Relaxed structures: RhPt8

In RhPt8, one Pt atom in 24 (next to 11 Pt and 1 Rh) was replaced by Al, Pd or Ag. All runs used one cell of 27 atoms, in which the atoms and the lattice relaxed.

RhPt8 (I4/mmm), relaxed in BEEF-vdW (VASP):
{"group": "I4/mmm", "cell": {"a": 8.443, "c": 3.978}, "sites": [["Pt", "8h", 0.1652, 0.1652, 0.5], ["Pt", "8i", 0, 0.3317, 0], ["Rh", "2a", 0, 0, 0]]}

Al substituting for Pt (next to 11 Pt and 1 Rh) in RhPt8 (I4/mmm), 1 in 24, relaxed in r2SCAN (our DFT code):
{"group": "Imm2", "cell": {"a": 8.314, "b": 11.751, "c": 8.313}, "sites": [["Al", "2a", 0, 0, 0.6669], ["Pt", "2a", 0, 0, 0.3375], ["Pt", "4c", 0.165, 0.5, 0.835], ["Pt", "4c", 0.1682, 0.5, 0.5005], ["Pt", "4c", 0.1695, 0.5, 0.1653], ["Pt", "4d", 0, 0.3331, 0.3314], ["Pt", "4d", 0, 0.3331, 0.6689], ["Pt", "8e", 0.1629, 0.1632, 0.8321], ["Pt", "8e", 0.165, 0.1669, 0.1651], ["Pt", "8e", 0.1658, 0.1644, 0.5024], ["Rh", "2a", 0, 0, 0.9954], ["Rh", "4d", 0, 0.333, 0.9999]]}

Al substituting for Pt (next to 11 Pt and 1 Rh) in RhPt8 (I4/mmm), 1 in 24, relaxed in PBEsol (our DFT code):
{"group": "Imm2", "cell": {"a": 8.268, "b": 11.691, "c": 8.266}, "sites": [["Al", "2a", 0, 0, 0.6673], ["Pt", "2a", 0, 0, 0.3367], ["Pt", "4c", 0.1652, 0.5, 0.8351], ["Pt", "4c", 0.1684, 0.5, 0.5002], ["Pt", "4c", 0.1692, 0.5, 0.1654], ["Pt", "4d", 0, 0.3331, 0.6687], ["Pt", "4d", 0, 0.3332, 0.3315], ["Pt", "8e", 0.1632, 0.1637, 0.8324], ["Pt", "8e", 0.1651, 0.1669, 0.1651], ["Pt", "8e", 0.166, 0.1647, 0.5021], ["Rh", "2a", 0, 0, 0.996], ["Rh", "4d", 0, 0.3331, 0.9999]]}

Al substituting for Pt (next to 11 Pt and 1 Rh) in RhPt8 (I4/mmm), 1 in 24, relaxed in BEEF-vdW (VASP):
{"group": "Imm2", "cell": {"a": 8.427, "b": 11.907, "c": 8.426}, "sites": [["Al", "2a", 0, 0, 0.667], ["Pt", "2a", 0, 0, 0.3376], ["Pt", "4c", 0.165, 0.5, 0.835], ["Pt", "4c", 0.1682, 0.5, 0.5004], ["Pt", "4c", 0.1696, 0.5, 0.1653], ["Pt", "4d", 0, 0.3331, 0.6688], ["Pt", "4d", 0, 0.3331, 0.3314], ["Pt", "8e", 0.1628, 0.1631, 0.832], ["Pt", "8e", 0.165, 0.1669, 0.1651], ["Pt", "8e", 0.1657, 0.1644, 0.5024], ["Rh", "2a", 0, 0, 0.9957], ["Rh", "4d", 0, 0.333, 0.9999]]}

Al substituting for Pt (next to 11 Pt and 1 Rh) in RhPt8 (I4/mmm), 1 in 24, relaxed in HSE06 (our DFT code):
{"group": "Imm2", "cell": {"a": 8.301, "b": 11.689, "c": 8.283}, "sites": [["Al", "2a", 0, 0, 0.667], ["Pt", "2a", 0, 0, 0.3386], ["Pt", "4c", 0.1643, 0.5, 0.8348], ["Pt", "4c", 0.1673, 0.5, 0.5006], ["Pt", "4c", 0.1696, 0.5, 0.1653], ["Pt", "4d", 0, 0.3329, 0.331], ["Pt", "4d", 0, 0.3336, 0.6693], ["Pt", "8e", 0.1627, 0.1629, 0.8323], ["Pt", "8e", 0.1647, 0.1665, 0.1649], ["Pt", "8e", 0.1658, 0.1643, 0.5026], ["Rh", "2a", 0, 0, 0.9941], ["Rh", "4d", 0, 0.3329, 0.9997]]}

Pd substituting for Pt (next to 11 Pt and 1 Rh) in RhPt8 (I4/mmm), 1 in 24, relaxed in r2SCAN (our DFT code):
{"group": "Imm2", "cell": {"a": 8.325, "b": 11.774, "c": 8.32}, "sites": [["Pd", "2a", 0, 0, 0.3323], ["Pt", "2a", 0, 0, 0.6678], ["Pt", "4c", 0.1655, 0.5, 0.1649], ["Pt", "4c", 0.1659, 0.5, 0.8348], ["Pt", "4c", 0.1688, 0.5, 0.5003], ["Pt", "4d", 0, 0.333, 0.3316], ["Pt", "4d", 0, 0.3334, 0.6683], ["Pt", "8e", 0.1647, 0.1662, 0.1655], ["Pt", "8e", 0.1652, 0.1668, 0.8348], ["Pt", "8e", 0.168, 0.1664, 0.4997], ["Rh", "2a", 0, 0, 0.0001], ["Rh", "4d", 0, 0.3334, 0]]}

Pd substituting for Pt (next to 11 Pt and 1 Rh) in RhPt8 (I4/mmm), 1 in 24, relaxed in PBEsol (our DFT code):
{"group": "Imm2", "cell": {"a": 8.276, "b": 11.708, "c": 8.273}, "sites": [["Pd", "2a", 0, 0, 0.6677], ["Pt", "2a", 0, 0, 0.3322], ["Pt", "4c", 0.1656, 0.5, 0.8351], ["Pt", "4c", 0.1659, 0.5, 0.1653], ["Pt", "4c", 0.1687, 0.5, 0.4998], ["Pt", "4d", 0, 0.333, 0.6683], ["Pt", "4d", 0, 0.3334, 0.3317], ["Pt", "8e", 0.1648, 0.1662, 0.8345], ["Pt", "8e", 0.1653, 0.1668, 0.1652], ["Pt", "8e", 0.168, 0.1664, 0.5003], ["Rh", "2a", 0, 0, 0], ["Rh", "4d", 0, 0.3334, 0]]}

Pd substituting for Pt (next to 11 Pt and 1 Rh) in RhPt8 (I4/mmm), 1 in 24, relaxed in BEEF-vdW (VASP):
{"group": "Imm2", "cell": {"a": 8.44, "b": 11.935, "c": 8.437}, "sites": [["Pd", "2a", 0, 0, 0.3323], ["Pt", "2a", 0, 0, 0.6679], ["Pt", "4c", 0.1655, 0.5, 0.1649], ["Pt", "4c", 0.1658, 0.5, 0.8348], ["Pt", "4c", 0.1687, 0.5, 0.5003], ["Pt", "4d", 0, 0.333, 0.3316], ["Pt", "4d", 0, 0.3334, 0.6683], ["Pt", "8e", 0.1648, 0.1663, 0.1654], ["Pt", "8e", 0.1652, 0.1668, 0.8348], ["Pt", "8e", 0.1681, 0.1665, 0.4998], ["Rh", "2a", 0, 0, 0.9999], ["Rh", "4d", 0, 0.3334, 0]]}

Pd substituting for Pt (next to 11 Pt and 1 Rh) in RhPt8 (I4/mmm), 1 in 24, relaxed in HSE06 (our DFT code):
{"group": "Imm2", "cell": {"a": 8.306, "b": 11.71, "c": 8.297}, "sites": [["Pd", "2a", 0, 0, 0.6677], ["Pt", "2a", 0, 0, 0.3325], ["Pt", "4c", 0.1654, 0.5, 0.835], ["Pt", "4c", 0.1661, 0.5, 0.1651], ["Pt", "4c", 0.1692, 0.5, 0.4998], ["Pt", "4d", 0, 0.3332, 0.6686], ["Pt", "4d", 0, 0.3335, 0.3314], ["Pt", "8e", 0.1645, 0.1662, 0.8347], ["Pt", "8e", 0.1651, 0.1669, 0.1651], ["Pt", "8e", 0.1681, 0.1663, 0.5004], ["Rh", "2a", 0, 0, 0.9996], ["Rh", "4d", 0, 0.3336, 0.9998]]}

Ag substituting for Pt (next to 11 Pt and 1 Rh) in RhPt8 (I4/mmm), 1 in 24, relaxed in r2SCAN (our DFT code):
{"group": "Imm2", "cell": {"a": 8.333, "b": 11.791, "c": 8.335}, "sites": [["Ag", "2a", 0, 0, 0.6667], ["Pt", "2a", 0, 0, 0.3317], ["Pt", "4c", 0.1655, 0.5, 0.1652], ["Pt", "4c", 0.1656, 0.5, 0.8354], ["Pt", "4c", 0.1691, 0.5, 0.4996], ["Pt", "4d", 0, 0.3327, 0.6685], ["Pt", "4d", 0, 0.3334, 0.3317], ["Pt", "8e", 0.1649, 0.1661, 0.8349], ["Pt", "8e", 0.1653, 0.1669, 0.1651], ["Pt", "8e", 0.1683, 0.1666, 0.5], ["Rh", "2a", 0, 0, 0.0009], ["Rh", "4d", 0, 0.3334, 0.9998]]}

Ag substituting for Pt (next to 11 Pt and 1 Rh) in RhPt8 (I4/mmm), 1 in 24, relaxed in PBEsol (our DFT code):
{"group": "Imm2", "cell": {"a": 8.285, "b": 11.724, "c": 8.285}, "sites": [["Ag", "2a", 0, 0, 0.6668], ["Pt", "2a", 0, 0, 0.3314], ["Pt", "4c", 0.1655, 0.5, 0.1653], ["Pt", "4c", 0.1657, 0.5, 0.8353], ["Pt", "4c", 0.169, 0.5, 0.4997], ["Pt", "4d", 0, 0.3327, 0.6685], ["Pt", "4d", 0, 0.3335, 0.3318], ["Pt", "8e", 0.165, 0.1662, 0.8348], ["Pt", "8e", 0.1654, 0.167, 0.1652], ["Pt", "8e", 0.1683, 0.1666, 0.5], ["Rh", "2a", 0, 0, 0.0011], ["Rh", "4d", 0, 0.3334, 0.9998]]}

Ag substituting for Pt (next to 11 Pt and 1 Rh) in RhPt8 (I4/mmm), 1 in 24, relaxed in BEEF-vdW (VASP):
{"group": "Imm2", "cell": {"a": 8.45, "b": 11.955, "c": 8.452}, "sites": [["Ag", "2a", 0, 0, 0.6667], ["Pt", "2a", 0, 0, 0.3314], ["Pt", "4c", 0.1653, 0.5, 0.1652], ["Pt", "4c", 0.1656, 0.5, 0.8353], ["Pt", "4c", 0.169, 0.5, 0.4997], ["Pt", "4d", 0, 0.3327, 0.6685], ["Pt", "4d", 0, 0.3334, 0.3318], ["Pt", "8e", 0.165, 0.1663, 0.835], ["Pt", "8e", 0.1653, 0.1669, 0.1652], ["Pt", "8e", 0.1684, 0.1667, 0.4999], ["Rh", "2a", 0, 0, 0.0013], ["Rh", "4d", 0, 0.3334, 0.9997]]}

Ag substituting for Pt (next to 11 Pt and 1 Rh) in RhPt8 (I4/mmm), 1 in 24, relaxed in HSE06 (our DFT code):
{"group": "Imm2", "cell": {"a": 8.299, "b": 11.738, "c": 8.322}, "sites": [["Ag", "2a", 0, 0, 0.6667], ["Pt", "2a", 0, 0, 0.3328], ["Pt", "4c", 0.165, 0.5, 0.8349], ["Pt", "4c", 0.1656, 0.5, 0.1652], ["Pt", "4c", 0.1687, 0.5, 0.4999], ["Pt", "4d", 0, 0.333, 0.6687], ["Pt", "4d", 0, 0.3333, 0.3315], ["Pt", "8e", 0.1648, 0.1659, 0.8351], ["Pt", "8e", 0.1652, 0.1667, 0.1649], ["Pt", "8e", 0.1685, 0.1663, 0.5003], ["Rh", "2a", 0, 0, 0.0001], ["Rh", "4d", 0, 0.3336, 0.9994]]}
